Relaxed structures: InAlSb2

In InAlSb2, one Sb atom in 14 (next to 3 Al and 1 In) was replaced by As or Sn. All runs used one cell of 28 atoms, in which the atoms and the lattice relaxed.

As substituting for Sb (next to 3 Al and 1 In) in InAlSb2 (R3m), 1 in 14, relaxed in PBE (VASP):
{"group": "R3", "cell": {"a": 11.952, "c": 22.149}, "sites": [["Al", "3a", 0, 0, 0.5718], ["Al", "9b", 0.0497, 0.8119, 0.2384], ["Al", "9b", 0.1532, 0.4424, 0.5735], ["As", "3a", 0, 0, 0.9417], ["In", "3a", 0, 0, 0.0647], ["In", "9b", 0.0462, 0.8085, 0.7367], ["In", "9b", 0.1415, 0.4276, 0.072], ["Sb", "3a", 0, 0, 0.4512], ["Sb", "9b", 0.0466, 0.8112, 0.1168], ["Sb", "9b", 0.0504, 0.8086, 0.6079], ["Sb", "9b", 0.1422, 0.4246, 0.9428], ["Sb", "9b", 0.1441, 0.4314, 0.4522]]}

As substituting for Sb (next to 3 Al and 1 In) in InAlSb2 (R3m), 1 in 14, relaxed in r2SCAN (VASP):
{"group": "R3", "cell": {"a": 11.833, "c": 21.954}, "sites": [["Al", "3a", 0, 0, 0.1433], ["Al", "9b", 0.0498, 0.8121, 0.8098], ["Al", "9b", 0.1535, 0.4427, 0.1449], ["As", "3a", 0, 0, 0.5132], ["In", "3a", 0, 0, 0.6359], ["In", "9b", 0.0463, 0.8084, 0.3081], ["In", "9b", 0.1415, 0.4277, 0.6433], ["Sb", "3a", 0, 0, 0.0225], ["Sb", "9b", 0.0467, 0.8114, 0.6881], ["Sb", "9b", 0.0504, 0.8086, 0.1795], ["Sb", "9b", 0.1422, 0.4245, 0.5144], ["Sb", "9b", 0.1441, 0.4314, 0.0235]]}

Sn substituting for Sb (next to 3 Al and 1 In) in InAlSb2 (R3m), 1 in 14, relaxed in PBE (VASP):
{"group": "R3", "cell": {"a": 11.992, "c": 22.347}, "sites": [["Al", "3a", 0, 0, 0.4274], ["Al", "9b", 0.0477, 0.2362, 0.0937], ["Al", "9b", 0.1417, 0.713, 0.4275], ["In", "3a", 0, 0, 0.9345], ["In", "9b", 0.05, 0.2391, 0.597], ["In", "9b", 0.1431, 0.7142, 0.9292], ["Sb", "3a", 0, 0, 0.5484], ["Sb", "9b", 0.0461, 0.2376, 0.725], ["Sb", "9b", 0.0482, 0.2403, 0.215], ["Sb", "9b", 0.1434, 0.7142, 0.0576], ["Sb", "9b", 0.1443, 0.7131, 0.5482], ["Sn", "3a", 0, 0, 0.0603]]}
